Relaxed structures: C4Cl3CoO4Si

A uniaxial stress strained C4Cl3CoO4Si along [11-20]. Positive strain is tensile. Indices refer to the conventional cell of the ordered crystal (R3). The atoms and the rest of the lattice relaxed, so that the only stress is the imposed one.

C4Cl3CoO4Si (R3), relaxed in r2SCAN+rVV10 (our DFT code):
{"group": "R3", "cell": {"a": 9.738, "c": 8.74}, "sites": [["C", "3a", 0, 0, 0.5333], ["C", "9b", 0.1808, 0.4669, 0.4245], ["Cl", "9b", 0.0177, 0.8145, 0.0877], ["Co", "3a", 0, 0, 0.7378], ["O", "3a", 0, 0, 0.4036], ["O", "9b", 0.0835, 0.3376, 0.4373], ["Si", "3a", 0, 0, 0.9977]]}

C4Cl3CoO4Si (R3), -1.5% uniaxial strain along [11-20], relaxed in HSE06+D3 (VASP):
13
Lattice="4.935 3.019 2.9557 -0.0047 2.9453 -5.8263 -4.9276 3.0151 2.9451" pbc="T T T"
O 0.767 5.043 -3.012
Cl -3.049 5.225 -2.645
C 1.214 2.155 -1.27
Cl 3.816 5.222 -1.327
C -1.717 2.168 -0.403
Si 0.004 0.057 0.021
Co 0.001 2.325 0.012
C 0.017 4.112 0.002
O 0.032 5.248 -0.003
O -2.925 5.077 0.854
C 0.481 2.176 1.712
O 2.115 5.099 2.274
Cl -0.741 5.289 4.192

C4Cl3CoO4Si (R3), -1.5% uniaxial strain along [11-20], relaxed in rVV10 (our DFT code):
13
Lattice="4.819 2.9672 2.884 0.0047 2.889 -5.6945 -4.8151 2.9566 2.8858" pbc="T T T"
O 0.814 4.951 -2.854
Si -4.803 5.842 -2.791
Cl -2.884 5.05 -2.645
C 1.213 2.132 -1.305
Cl 3.753 5.046 -1.207
C -1.745 2.143 -0.382
Co 0.003 2.306 0.013
C 0.021 4.121 0.005
O 0.039 5.265 0.002
O -2.82 4.989 0.742
C 0.507 2.148 1.732
O 1.957 5.015 2.239
Cl -0.817 5.123 4.055

C4Cl3CoO4Si (R3), -1.5% uniaxial strain along [11-20], relaxed in r2SCAN+D3(BJ) (our DFT code):
13
Lattice="4.832 2.9565 2.8988 -0.0097 2.8848 -5.706 -4.8258 2.9595 2.8832" pbc="T T T"
O 0.779 4.919 -2.904
Cl -2.937 5.092 -2.643
C 1.194 2.119 -1.279
Cl 3.748 5.077 -1.23
C -1.716 2.132 -0.384
Si 0.005 0.029 0.02
Co 0.001 2.302 0.014
C 0.018 4.089 0.008
O 0.034 5.222 0.005
O -2.856 4.965 0.775
C 0.493 2.135 1.705
O 2.013 4.981 2.245
Cl -0.794 5.157 4.084

C4Cl3CoO4Si (R3), -1.5% uniaxial strain along [11-20], relaxed in r2SCAN+rVV10 (our DFT code):
13
Lattice="4.796 2.9511 2.8589 0.0212 2.8687 -5.6678 -4.7942 2.9247 2.8807" pbc="T T T"
O 0.819 4.889 -2.867
Cl -2.867 5.032 -2.623
C 1.198 2.109 -1.28
Cl 3.757 5.046 -1.228
C -1.712 2.118 -0.375
Si 0.011 0.021 0.016
Co 0.006 2.292 0.013
C 0.021 4.08 0.003
O 0.037 5.214 -0.005
O -2.819 4.917 0.772
C 0.501 2.125 1.704
O 1.978 4.955 2.222
Cl -0.804 5.113 4.041

C4Cl3CoO4Si (R3), -0.75% uniaxial strain along [11-20], relaxed in HSE06+D3 (VASP):
13
Lattice="4.9722 2.9994 2.9343 -0.0166 2.9658 -5.805 -4.9655 3.0099 2.911" pbc="T T T"
O 0.767 5.056 -3.001
Cl -3.104 5.237 -2.666
C 1.214 2.159 -1.275
Cl 3.835 5.224 -1.336
C -1.718 2.167 -0.413
Si 0 0.056 0.013
Co -0.001 2.324 0.006
C 0.007 4.111 0.003
O 0.015 5.247 0.004
O -2.96 5.078 0.818
C 0.486 2.171 1.704
O 2.152 5.08 2.238
Cl -0.747 5.264 4.128

C4Cl3CoO4Si (R3), -0.75% uniaxial strain along [11-20], relaxed in rVV10 (our DFT code):
13
Lattice="4.855 2.9515 2.8554 0.0013 2.9117 -5.6715 -4.8524 2.9468 2.8548" pbc="T T T"
O 0.829 4.966 -2.844
Si -4.847 5.854 -2.808
Cl -2.93 5.059 -2.662
C 1.217 2.136 -1.308
Cl 3.78 5.056 -1.221
C -1.745 2.142 -0.391
Co 0.001 2.305 0.007
C 0.01 4.12 0.003
O 0.019 5.265 0.001
O -2.849 4.986 0.712
C 0.516 2.144 1.722
O 1.994 4.999 2.197
Cl -0.824 5.096 3.988

C4Cl3CoO4Si (R3), -0.75% uniaxial strain along [11-20], relaxed in r2SCAN+D3(BJ) (our DFT code):
13
Lattice="4.8678 2.9407 2.869 -0.0118 2.9083 -5.6839 -4.8635 2.9486 2.8525" pbc="T T T"
O 0.793 4.935 -2.894
Cl -2.982 5.101 -2.661
C 1.198 2.123 -1.283
Cl 3.775 5.087 -1.247
C -1.716 2.13 -0.394
Si 0.001 0.028 0.01
Co -0.001 2.301 0.007
C 0.008 4.088 0.005
O 0.017 5.222 0.005
O -2.884 4.961 0.746
C 0.5 2.131 1.695
O 2.049 4.964 2.203
Cl -0.801 5.129 4.014

C4Cl3CoO4Si (R3), -0.75% uniaxial strain along [11-20], relaxed in r2SCAN+rVV10 (our DFT code):
13
Lattice="4.8328 2.9291 2.8404 0.0025 2.8906 -5.6449 -4.8304 2.9232 2.8413" pbc="T T T"
O 0.815 4.903 -2.857
Cl -2.929 5.05 -2.646
C 1.198 2.112 -1.284
Cl 3.766 5.05 -1.231
C -1.715 2.118 -0.388
Si 0.004 0.021 0.009
Co 0.002 2.292 0.007
C 0.01 4.079 0.003
O 0.018 5.213 0
O -2.851 4.921 0.732
C 0.506 2.12 1.694
O 2.014 4.935 2.185
Cl -0.81 5.087 3.976

C4Cl3CoO4Si (R3), +0.75% uniaxial strain along [11-20], relaxed in HSE06+D3 (VASP):
13
Lattice="5.0404 2.993 2.8367 0.0372 3.0156 -5.7618 -5.0501 2.9622 2.8857" pbc="T T T"
O 0.859 5.084 -2.98
Cl -3.132 5.233 -2.678
Cl 3.957 5.265 -1.423
C 1.232 2.173 -1.277
C -1.712 2.161 -0.422
Si 0.005 0.056 -0.013
Co 0.004 2.323 -0.006
C -0.006 4.111 -0.005
O -0.015 5.246 -0.008
O -3.015 5.055 0.802
C 0.507 2.16 1.688
O 2.225 5.066 2.133
Cl -0.758 5.218 3.974

C4Cl3CoO4Si (R3), +0.75% uniaxial strain along [11-20], relaxed in rVV10 (our DFT code):
13
Lattice="4.9258 2.9248 2.7896 0.0064 2.9599 -5.6265 -4.9307 2.9231 2.7998" pbc="T T T"
O 0.874 5 -2.826
Cl -3.014 5.076 -2.69
C 1.227 2.145 -1.312
Cl 3.843 5.086 -1.26
C -1.745 2.138 -0.411
Co 0 2.305 -0.007
C -0.01 4.12 -0.004
O -0.018 5.264 -0.004
O -2.905 4.977 0.663
C 0.534 2.137 1.703
O 2.066 4.97 2.105
Cl -0.84 5.045 3.849
Si -0.008 5.843 5.58

C4Cl3CoO4Si (R3), +0.75% uniaxial strain along [11-20], relaxed in r2SCAN+D3(BJ) (our DFT code):
13
Lattice="4.9363 2.9316 2.7802 0.0308 2.9579 -5.6412 -4.9446 2.9064 2.8208" pbc="T T T"
O 0.875 4.974 -2.876
Cl -3.022 5.101 -2.672
C 1.217 2.134 -1.284
Cl 3.882 5.132 -1.317
C -1.711 2.124 -0.407
Si 0.003 0.027 -0.011
Co 0.003 2.301 -0.007
C -0.007 4.088 -0.008
O -0.016 5.222 -0.012
O -2.932 4.937 0.726
C 0.521 2.126 1.677
O 2.122 4.946 2.101
Cl -0.811 5.081 3.87

C4Cl3CoO4Si (R3), +0.75% uniaxial strain along [11-20], relaxed in r2SCAN+rVV10 (our DFT code):
13
Lattice="4.9038 2.9 2.782 -0.0003 2.9364 -5.6012 -4.9077 2.9044 2.7838" pbc="T T T"
O 0.847 4.935 -2.839
Cl -3.02 5.071 -2.677
C 1.206 2.121 -1.289
Cl 3.821 5.073 -1.262
C -1.716 2.115 -0.407
Si -0.004 0.02 -0.008
Co -0.002 2.291 -0.006
C -0.01 4.079 -0.003
O -0.017 5.213 -0.001
O -2.91 4.917 0.68
C 0.521 2.113 1.675
O 2.085 4.905 2.101
Cl -0.826 5.037 3.843

C4Cl3CoO4Si (R3), +1.5% uniaxial strain along [11-20], relaxed in HSE06+D3 (VASP):
13
Lattice="5.0771 2.9661 2.8277 0.0094 3.0345 -5.7434 -5.0885 2.9684 2.846" pbc="T T T"
O 0.842 5.098 -2.973
Cl -3.21 5.254 -2.707
Cl 3.955 5.261 -1.417
C 1.229 2.172 -1.282
C -1.715 2.163 -0.432
Si -0.005 0.055 -0.019
Co -0.001 2.323 -0.012
C -0.015 4.11 -0.006
O -0.03 5.246 -0.004
O -3.054 5.06 0.759
C 0.51 2.157 1.679
O 2.259 5.046 2.11
Cl -0.775 5.196 3.922

C4Cl3CoO4Si (R3), +1.5% uniaxial strain along [11-20], relaxed in rVV10 (our DFT code):
13
Lattice="4.9617 2.9035 2.7717 -0.0102 2.9812 -5.606 -4.9682 2.9224 2.7639" pbc="T T T"
O 0.872 5.013 -2.818
Cl -3.077 5.093 -2.712
C 1.227 2.148 -1.316
Cl 3.852 5.091 -1.263
C -1.747 2.139 -0.423
Co -0.004 2.304 -0.013
C -0.02 4.119 -0.004
O -0.035 5.263 0
O -2.938 4.982 0.628
C 0.539 2.132 1.694
O 2.101 4.952 2.068
Cl -0.851 5.02 3.79
Si -0.017 5.821 5.52

C4Cl3CoO4Si (R3), +1.5% uniaxial strain along [11-20], relaxed in r2SCAN+D3(BJ) (our DFT code):
13
Lattice="4.9722 2.9035 2.7701 0.0009 2.9799 -5.6212 -4.9822 2.9139 2.7775" pbc="T T T"
O 0.857 4.988 -2.869
Cl -3.1 5.128 -2.701
C 1.212 2.136 -1.29
Cl 3.876 5.131 -1.312
C -1.716 2.126 -0.419
Si -0.007 0.028 -0.017
Co -0.003 2.301 -0.013
C -0.018 4.088 -0.007
O -0.034 5.221 -0.004
O -2.972 4.949 0.678
C 0.524 2.122 1.667
O 2.155 4.924 2.072
Cl -0.825 5.059 3.812

C4Cl3CoO4Si (R3), +1.5% uniaxial strain along [11-20], relaxed in r2SCAN+rVV10 (our DFT code):
13
Lattice="4.9403 2.8789 2.7655 -0.0183 2.9581 -5.5812 -4.9444 2.904 2.7468" pbc="T T T"
O 0.844 4.949 -2.831
Cl -3.083 5.09 -2.7
C 1.206 2.124 -1.293
Cl 3.83 5.079 -1.265
C -1.718 2.116 -0.419
Si -0.011 0.02 -0.015
Co -0.005 2.291 -0.012
C -0.019 4.079 -0.002
O -0.033 5.213 0.004
O -2.944 4.922 0.641
C 0.526 2.109 1.666
O 2.121 4.887 2.066
Cl -0.834 5.013 3.784

C4Cl3CoO4Si (R3), +1.5% uniaxial strain along [11-20], other dimensions held, relaxed in HSE06+D3 (VASP):
13
Lattice="5.0828 2.991 2.8912 0 2.991 -5.7824 -5.0828 2.991 2.8912" pbc="T T T"
O 0.822 5.068 -2.995
Cl -3.208 5.238 -2.685
Cl 3.954 5.24 -1.381
C 1.224 2.17 -1.274
C -1.718 2.162 -0.417
Si -0.002 0.055 -0.006
Co -0.001 2.323 0
C -0.01 4.111 0.008
O -0.017 5.246 0.016
O -3.057 5.078 0.809
C 0.505 2.162 1.693
O 2.262 5.067 2.191
Cl -0.755 5.242 4.042

C4Cl3CoO4Si (R3), +1.5% uniaxial strain along [11-20], other dimensions held, relaxed in rVV10 (our DFT code):
13
Lattice="4.965 2.9361 2.8242 0 2.9361 -5.6484 -4.965 2.9361 2.8242" pbc="T T T"
O 0.866 4.982 -2.839
Cl -3.055 5.066 -2.681
C 1.229 2.144 -1.305
Cl 3.869 5.072 -1.248
C -1.747 2.139 -0.406
Co -0.001 2.304 0
C -0.009 4.119 0.009
O -0.015 5.264 0.017
O -2.935 4.988 0.698
C 0.533 2.137 1.71
O 2.104 4.981 2.144
Cl -0.832 5.069 3.908
Si -0.004 5.867 5.642

C4Cl3CoO4Si (R3), +1.5% uniaxial strain along [11-20], other dimensions held, relaxed in r2SCAN+D3(BJ) (our DFT code):
13
Lattice="4.9772 2.9323 2.8311 0 2.9323 -5.6623 -4.9772 2.9323 2.8311" pbc="T T T"
O 0.84 4.951 -2.889
Cl -3.09 5.103 -2.671
C 1.212 2.132 -1.279
Cl 3.881 5.108 -1.284
C -1.716 2.126 -0.405
Si -0.003 0.027 -0.006
Co -0.001 2.3 0
C -0.009 4.087 0.009
O -0.016 5.221 0.017
O -2.97 4.96 0.741
C 0.517 2.125 1.684
O 2.159 4.951 2.15
Cl -0.804 5.106 3.935

C4Cl3CoO4Si (R3), +1.5% uniaxial strain along [11-20], other dimensions held, relaxed in r2SCAN+rVV10 (our DFT code):
13
Lattice="4.9424 2.9138 2.8113 0 2.9138 -5.6227 -4.9424 2.9138 2.8113" pbc="T T T"
O 0.847 4.917 -2.852
Cl -3.054 5.058 -2.663
C 1.21 2.12 -1.281
Cl 3.854 5.064 -1.256
C -1.717 2.115 -0.402
Si -0.004 0.02 -0.006
Co -0.001 2.291 0
C -0.008 4.078 0.008
O -0.015 5.213 0.016
O -2.938 4.925 0.719
C 0.52 2.114 1.682
O 2.123 4.917 2.136
Cl -0.817 5.061 3.899
